Relaxed structures: Sc3InN4

In Sc3InN4, a fraction x of the In atoms was replaced by Ga. Every composition used one cell of 16 atoms with 2 of these sites, and the atoms and the lattice relaxed.

Sc6InGaN8 (C2), relaxed in PBEsol (VASP):
{"group": "C2", "cell": {"a": 10.903, "b": 6.34, "c": 5.481, "beta": 109.16}, "sites": [["Ga", "2a", 0, 0.8712, 0], ["In", "2b", 0, 0.1265, 0.5], ["N", "4c", 0.1248, 0.8694, 0.7586], ["N", "4c", 0.126, 0.6227, 0.254], ["N", "4c", 0.1261, 0.1216, 0.2417], ["N", "4c", 0.1287, 0.3839, 0.7562], ["Sc", "2a", 0, 0.3745, 0], ["Sc", "2b", 0, 0.628, 0.5], ["Sc", "4c", 0.2484, 0.8772, 0.4978], ["Sc", "4c", 0.25, 0.6251, 0.9999]]}

Sc3GaN4 (C2/c), relaxed in r2SCAN (VASP):
{"group": "C2/c", "cell": {"a": 10.834, "b": 6.315, "c": 5.446, "beta": 108.98}, "sites": [["Ga", "4e", 0, 0.1221, 0.25], ["N", "8f", 0.1208, 0.1209, 0.0028], ["N", "8f", 0.126, 0.376, 0.5005], ["Sc", "4e", 0, 0.3725, 0.75], ["Sc", "8f", 0.2486, 0.1244, 0.7483]]}

Sc3GaN4 (C2/c), relaxed in PBEsol (VASP):
{"group": "C2/c", "cell": {"a": 10.762, "b": 6.276, "c": 5.413, "beta": 108.94}, "sites": [["Ga", "4e", 0, 0.1234, 0.75], ["N", "8f", 0.1213, 0.1216, 0.5028], ["N", "8f", 0.1263, 0.3772, 0.0012], ["Sc", "4e", 0, 0.3727, 0.25], ["Sc", "8f", 0.2487, 0.1242, 0.2491]]}
